Triclinic SrGe2O5 from first principles

This crystal was derived from CaGe2O5 (P-1) by replacing Ca by Mg, then replacing Mg by Sr.

How was it computed?
r2SCAN: meta-GGA DFT (VASP), gave the structure
HSE06@PBE: hybrid DFT (GPAW), at the r2SCAN geometry

Computing times, on virtual CPUs of a shared server
Method | k-points | One run
r2SCAN (VASP) | 6×6×4 | not given
LAK (VASP) | 6×6×4 | not given
HSE06@PBE (GPAW) | 3×3×3 | 4.9 min on 6 CPUs
One run is the wall time to compute the 16-atom cell from scratch, at fixed geometry with those k-points, plus any analysis of its bands, orbitals and charges, which differs between methods.

The HSE06@PBE k-mesh misses a band edge, which was reached by a step of 0.09 eV along the r2SCAN bands.

Where are the atoms?
The crystal is triclinic (P-1). Its primitive cell in fractional coordinates:
a, b, c = 5.569, 5.645, 6.95 Å; α, β, γ = 105.75°, 101.22°, 106.72°
O 0.9629 0.0871 0.2644
O 0.3882 0.2237 0.5838
O 0.0371 0.9129 0.7356
O 0.6118 0.7763 0.4162
O 0.2896 0.8844 0.0792
O 0.7104 0.1156 0.9208
O 0.2451 0.3584 0.0693
O 0.9207 0.3052 0.6209
O 0.0793 0.6948 0.3791
O 0.7549 0.6416 0.9307
Sr 0.6539 0.3219 0.2795
Sr 0.3461 0.6781 0.7205
Ge 0.3017 0.6815 0.2304
Ge 0 0 0.5
Ge 0.6983 0.3185 0.7696
Ge 0 0 0

What does the calculation predict?
Property | Method and value
Band gap (eV) | r2SCAN gives 3.10, HSE06@PBE gives 4.21
Formation energy (eV/atom) | r2SCAN gives −2.289
Volume per atom (Å³) | r2SCAN gives 12.02
Harmonic-mean electron mass (m_e) | r2SCAN gives 0.342

In r2SCAN the gap is nearly direct; the valence edge is mainly O p; the conduction edge is mainly Ge s and O s.

What has been measured?
A sample of this composition has been made, with a cell that fits Pnma (Niedermeier et al., 2019).

What is known of its stability?
At 0 K, the machine-learned potential SevenNet-0 finds no imaginary vibration in a supercell of 64 atoms.